Relaxed structures: MnSb2Se4

In MnSb2Se4, the spins of the Mn atoms were started parallel, alternating in sign from one plane of Mn to the next, or absent. Indices refer to the conventional cell of the ordered crystal (C2/m). The atoms, the lattice and the sizes of the moments relaxed in each state.

MnSb2Se4 (C2/m), spins ferromagnetic, relaxed in rVV10:
{"group": "C2/m", "cell": {"a": 13.343, "b": 4.05, "c": 15.403, "beta": 115.45}, "sites": [["Mn", "2a", 0, 0, 0], ["Mn", "2c", 0, 0, 0.5], ["Sb", "4i", 0.1444, 0.5, 0.3651], ["Sb", "4i", 0.2275, 0, 0.8741], ["Se", "4i", 0.0141, 0, 0.6738], ["Se", "4i", 0.1007, 0.5, 0.9458], ["Se", "4i", 0.1576, 0.5, 0.5451], ["Se", "4i", 0.1655, 0, 0.1785]]}

MnSb2Se4 (started in C2/m), spins alternating (001) planes, relaxed in rVV10:
{"group": "P-1", "cell": {"a": 4.05, "b": 6.964, "c": 14.03, "alpha": 87.46, "beta": 81.75, "gamma": 73.1}, "sites": [["Mn", "1a", 0, 0, 0], ["Mn", "1g", 0, 0.5, 0.5], ["Sb", "2i", 0.2272, 0.42, 0.126], ["Sb", "2i", 0.3547, 0.9244, 0.3645], ["Se", "2i", 0.0136, 0.6453, 0.3261], ["Se", "2i", 0.1651, 0.8473, 0.8215], ["Se", "2i", 0.3426, 0.7701, 0.5448], ["Se", "2i", 0.3995, 0.2548, 0.9455]]}

MnSb2Se4 (C2/m), no spin, relaxed in rVV10:
{"group": "C2/m", "cell": {"a": 12.746, "b": 3.875, "c": 15.237, "beta": 111.68}, "sites": [["Mn", "2a", 0, 0, 0], ["Mn", "2d", 0, 0.5, 0.5], ["Sb", "4i", 0.1558, 0.5, 0.8652], ["Sb", "4i", 0.2113, 0.5, 0.3543], ["Se", "4i", 0.0068, 0, 0.1665], ["Se", "4i", 0.1097, 0, 0.4696], ["Se", "4i", 0.1352, 0.5, 0.041], ["Se", "4i", 0.1409, 0.5, 0.6609]]}
